Relaxed structures: TaNi5

In TaNi5, one Ni atom in 20 (16-fold site) was replaced by Fe or Cu. All runs used one cell of 24 atoms, in which the atoms and the lattice relaxed.

TaNi5 (F-43m), relaxed in PBEsol (our DFT code):
{"group": "F-43m", "cell": {"a": 6.501}, "sites": [["Ni", "4d", 0.25, 0.25, 0.75], ["Ni", "16e", 0.1244, 0.1244, 0.3756], ["Ta", "4a", 0, 0, 0]]}

TaNi5 (F-43m), relaxed in vdW-DF3-opt2 (Quantum ESPRESSO):
{"group": "F-43m", "cell": {"a": 6.53}, "sites": [["Ni", "4d", 0.25, 0.25, 0.75], ["Ni", "16e", 0.1244, 0.1244, 0.3756], ["Ta", "4a", 0, 0, 0]]}

Fe substituting for Ni (16-fold site) in TaNi5 (F-43m), 1 in 20, spin-polarized, relaxed in PBEsol (our DFT code):
{"group": "P-43m", "cell": {"a": 6.512}, "sites": [["Fe", "1b", 0.5, 0.5, 0.5], ["Ni", "3d", 0, 0, 0.5], ["Ni", "4e", 0.1258, 0.1258, 0.1258], ["Ni", "12i", 0.1264, 0.3749, 0.3749], ["Ta", "4e", 0.2472, 0.2472, 0.7528]]}

Fe substituting for Ni (16-fold site) in TaNi5 (F-43m), 1 in 20, spin-polarized, relaxed in r2SCAN (our DFT code) (doubtful):
{"group": "P-43m", "cell": {"a": 6.537}, "sites": [["Fe", "1b", 0.5, 0.5, 0.5], ["Ni", "3d", 0, 0, 0.5], ["Ni", "4e", 0.1261, 0.1261, 0.1261], ["Ni", "12i", 0.1268, 0.3751, 0.3751], ["Ta", "4e", 0.245, 0.245, 0.755]]}

Cu substituting for Ni (16-fold site) in TaNi5 (F-43m), 1 in 20, relaxed in PBEsol (our DFT code):
{"group": "P-43m", "cell": {"a": 6.51}, "sites": [["Cu", "1b", 0.5, 0.5, 0.5], ["Ni", "3d", 0, 0, 0.5], ["Ni", "4e", 0.1257, 0.1257, 0.1257], ["Ni", "12i", 0.1256, 0.3746, 0.3746], ["Ta", "4e", 0.2467, 0.2467, 0.7533]]}

Cu substituting for Ni (16-fold site) in TaNi5 (F-43m), 1 in 20, relaxed in vdW-DF3-opt2 (Quantum ESPRESSO):
{"group": "P-43m", "cell": {"a": 6.539}, "sites": [["Cu", "1b", 0.5, 0.5, 0.5], ["Ni", "3d", 0, 0, 0.5], ["Ni", "4e", 0.1257, 0.1257, 0.1257], ["Ni", "12i", 0.1256, 0.3746, 0.3746], ["Ta", "4e", 0.2465, 0.2465, 0.7535]]}

Cu substituting for Ni (16-fold site) in TaNi5 (F-43m), 1 in 20, relaxed in r2SCAN (our DFT code):
{"group": "P-43m", "cell": {"a": 6.526}, "sites": [["Cu", "1b", 0.5, 0.5, 0.5], ["Ni", "3d", 0, 0, 0.5], ["Ni", "4e", 0.1258, 0.1258, 0.1258], ["Ni", "12i", 0.1257, 0.3746, 0.3746], ["Ta", "4e", 0.2465, 0.2465, 0.7535]]}
